Relaxed structures: Ag3Al4

In Ag3Al4, every Al atom was replaced by Ru, In or Sn. Each began in the structure of Ag3Al4, and the atoms and the lattice relaxed within its symmetry.

Ag3Al4 (R-3m), relaxed in PBEsol (VASP):
{"group": "R-3m", "cell": {"a": 2.94, "c": 45.717}, "sites": [["Ag", "3a", 0, 0, 0], ["Ag", "6c", 0, 0, 0.1413], ["Al", "6c", 0, 0, 0.2863], ["Al", "6c", 0, 0, 0.4286]]}

Ag3Sn4 (R-3m), unstable to distortion according to a learned potential, relaxed in PBEsol (VASP):
{"group": "R-3m", "cell": {"a": 3.283, "c": 49.979}, "sites": [["Ag", "3a", 0, 0, 0], ["Ag", "6c", 0, 0, 0.1461], ["Sn", "6c", 0, 0, 0.2877], ["Sn", "6c", 0, 0, 0.4344]]}

Ag3Sn4 (R-3m), held on the lattice of Ag3Al4, relaxed in PBEsol (VASP):
{"group": "R-3m", "cell": {"a": 2.94, "c": 45.719}, "sites": [["Ag", "3a", 0, 0, 0], ["Ag", "6c", 0, 0, 0.145], ["Sn", "6c", 0, 0, 0.2865], ["Sn", "6c", 0, 0, 0.4327]]}
